Computed properties of Ca2PtZn2 (Immm)

Ca2PtZn2 was modelled from Ca2PdZn2 (Immm) by replacing Pd by Pt.

How was it computed?
The geometry is from PBEsol (VASP, 450 eV cutoff) under symmetry constraints. Values from the machine-learned potential PET-OMat-S follow a separate relaxation.

Computing times, on virtual CPUs of a shared Intel Xeon server
Method | k-points | One run
PBEsol (VASP) | 11×11×11 | 79 s on 4 CPUs
r2SCAN (VASP) | 11×11×11 | 6 min on 6 CPUs
PET-OMat-S | n/a | under 1 s on 1 CPU
One run is the wall time to compute the 5-atom cell from scratch, at fixed geometry with those k-points, plus any analysis of its bands, orbitals and charges, which differs between methods.

The density of states is a broadened average over interpolated bands, and can be 20% or more from the value at the Fermi level itself.

Where are the atoms?
The crystal is orthorhombic (Immm). Its primitive cell in fractional coordinates:
a, b, c = 5.699, 5.699, 5.699 Å; α, β, γ = 133.39°, 126.98°, 73.23°
Ca 0.3107 0.3107 0
Ca 0.6893 0.6893 0
Zn 0.2506 0 0.2506
Zn 0.7494 0 0.7494
Pt 0 0.5 0.5

What is known of its stability?
At 0 K, PET-OMat-S finds no imaginary vibration in a supercell of 40 atoms.

What does the calculation predict?
Property | Method and value
Formation energy (eV/atom) | PBEsol gives −0.542, PET-OMat-S gives −0.577
Volume per atom (Å³) | PBEsol gives 20.98, PET-OMat-S gives 22.05
Bulk modulus (GPa) | PET-OMat-S gives 54
Density of states at E_F (states/eV per atom) | PBEsol gives 0.59

It has no band gap in PBEsol.